Relaxed structures: Sr2PbTiO6

The crystal structure of Sr2PbTiO6 was changed from P4/mmm to P4mm or I4/m. The composition was held, and the atoms and the lattice relaxed within each structure's symmetry.

Sr2PbTiO6 (P4mm), relaxed in PBEsol (Quantum ESPRESSO):
{"group": "P4mm", "cell": {"a": 3.913, "c": 9.202}, "sites": [["O", "1a", 0, 0, 0.4577], ["O", "1a", 0, 0, 0.9984], ["O", "2c", 0, 0.5, 0.2358], ["O", "2c", 0, 0.5, 0.6852], ["Pb", "1a", 0, 0, 0.7702], ["Sr", "1b", 0.5, 0.5, 0.0663], ["Sr", "1b", 0.5, 0.5, 0.5085], ["Ti", "1a", 0, 0, 0.269]]}
